Relaxed structures: Hf2PtS4Se2

In Hf2PtS4Se2, every Hf atom was replaced by Zr or Nb. Each began in the structure of Hf2PtS4Se2, and the atoms and the lattice relaxed within its symmetry.

Hf2PtS4Se2 (P3m1), relaxed in r2SCAN+D3(BJ) (our DFT code):
{"group": "P3m1", "cell": {"a": 3.643, "c": 17.337}, "sites": [["Hf", "1a", 0, 0, 0.0092], ["Hf", "1a", 0, 0, 0.6571], ["Pt", "1a", 0, 0, 0.3399], ["S", "1b", "1/3", "2/3", 0.0907], ["S", "1b", "1/3", "2/3", 0.409], ["S", "1b", "1/3", "2/3", 0.7398], ["S", "1c", "2/3", "1/3", 0.5749], ["Se", "1c", "2/3", "1/3", 0.2636], ["Se", "1c", "2/3", "1/3", 0.9158]]}

Hf2PtS4Se2 (P3m1), relaxed in LDA (VASP):
{"group": "P3m1", "cell": {"a": 3.594, "c": 16.658}, "sites": [["Hf", "1a", 0, 0, 0.0097], ["Hf", "1a", 0, 0, 0.6567], ["Pt", "1a", 0, 0, 0.3405], ["S", "1b", "1/3", "2/3", 0.0946], ["S", "1b", "1/3", "2/3", 0.4119], ["S", "1b", "1/3", "2/3", 0.7427], ["S", "1c", "2/3", "1/3", 0.5709], ["Se", "1c", "2/3", "1/3", 0.2607], ["Se", "1c", "2/3", "1/3", 0.9123]]}

Hf2PtS4Se2 (P3m1), relaxed in rev-vdW-DF2 (CP2K):
{"group": "P3m1", "cell": {"a": 3.65, "c": 17.233}, "sites": [["Hf", "1a", 0, 0, 0.0093], ["Hf", "1a", 0, 0, 0.657], ["Pt", "1a", 0, 0, 0.3406], ["S", "1b", "1/3", "2/3", 0.0918], ["S", "1b", "1/3", "2/3", 0.4116], ["S", "1b", "1/3", "2/3", 0.7408], ["S", "1c", "2/3", "1/3", 0.5736], ["Se", "1c", "2/3", "1/3", 0.2614], ["Se", "1c", "2/3", "1/3", 0.914]]}

Zr2PtS4Se2 (P3m1), relaxed in r2SCAN+D3(BJ) (our DFT code):
{"group": "P3m1", "cell": {"a": 3.669, "c": 17.197}, "sites": [["Pt", "1a", 0, 0, 0.3396], ["S", "1b", "1/3", "2/3", 0.0929], ["S", "1b", "1/3", "2/3", 0.4085], ["S", "1b", "1/3", "2/3", 0.7407], ["S", "1c", "2/3", "1/3", 0.5729], ["Se", "1c", "2/3", "1/3", 0.2637], ["Se", "1c", "2/3", "1/3", 0.9149], ["Zr", "1a", 0, 0, 0.0101], ["Zr", "1a", 0, 0, 0.6566]]}

Zr2PtS4Se2 (P3m1), relaxed in rVV10 (our DFT code):
{"group": "P3m1", "cell": {"a": 3.717, "c": 17.172}, "sites": [["Pt", "1a", 0, 0, 0.34], ["S", "1b", "1/3", "2/3", 0.0937], ["S", "1b", "1/3", "2/3", 0.4109], ["S", "1b", "1/3", "2/3", 0.7416], ["S", "1c", "2/3", "1/3", 0.5722], ["Se", "1c", "2/3", "1/3", 0.2615], ["Se", "1c", "2/3", "1/3", 0.9132], ["Zr", "1a", 0, 0, 0.0102], ["Zr", "1a", 0, 0, 0.6567]]}

Nb2PtS4Se2 (P3m1), relaxed in r2SCAN+D3(BJ) (our DFT code):
{"group": "P3m1", "cell": {"a": 3.477, "c": 17.422}, "sites": [["Nb", "1a", 0, 0, 0.0073], ["Nb", "1a", 0, 0, 0.6588], ["Pt", "1a", 0, 0, 0.3405], ["S", "1b", "1/3", "2/3", 0.0913], ["S", "1b", "1/3", "2/3", 0.4139], ["S", "1b", "1/3", "2/3", 0.744], ["S", "1c", "2/3", "1/3", 0.5739], ["Se", "1c", "2/3", "1/3", 0.2586], ["Se", "1c", "2/3", "1/3", 0.9118]]}

Nb2PtS4Se2 (P3m1), relaxed in rVV10 (our DFT code):
{"group": "P3m1", "cell": {"a": 3.532, "c": 17.463}, "sites": [["Nb", "1a", 0, 0, 0.0075], ["Nb", "1a", 0, 0, 0.6586], ["Pt", "1a", 0, 0, 0.3409], ["S", "1b", "1/3", "2/3", 0.0921], ["S", "1b", "1/3", "2/3", 0.4158], ["S", "1b", "1/3", "2/3", 0.7445], ["S", "1c", "2/3", "1/3", 0.573], ["Se", "1c", "2/3", "1/3", 0.257], ["Se", "1c", "2/3", "1/3", 0.9104]]}

Nb2PtS4Se2 (P3m1), relaxed in LDA (VASP):
{"group": "P3m1", "cell": {"a": 3.426, "c": 16.707}, "sites": [["Nb", "1a", 0, 0, 0.0077], ["Nb", "1a", 0, 0, 0.6576], ["Pt", "1a", 0, 0, 0.342], ["S", "1b", "1/3", "2/3", 0.0957], ["S", "1b", "1/3", "2/3", 0.4187], ["S", "1b", "1/3", "2/3", 0.7469], ["S", "1c", "2/3", "1/3", 0.5685], ["Se", "1c", "2/3", "1/3", 0.2553], ["Se", "1c", "2/3", "1/3", 0.9076]]}

Nb2PtS4Se2 (P3m1), relaxed in rev-vdW-DF2 (CP2K):
{"group": "P3m1", "cell": {"a": 3.488, "c": 17.45}, "sites": [["Nb", "1a", 0, 0, 0.0071], ["Nb", "1a", 0, 0, 0.658], ["Pt", "1a", 0, 0, 0.3422], ["S", "1b", "1/3", "2/3", 0.0923], ["S", "1b", "1/3", "2/3", 0.4167], ["S", "1b", "1/3", "2/3", 0.7444], ["S", "1c", "2/3", "1/3", 0.5718], ["Se", "1c", "2/3", "1/3", 0.2577], ["Se", "1c", "2/3", "1/3", 0.9098]]}
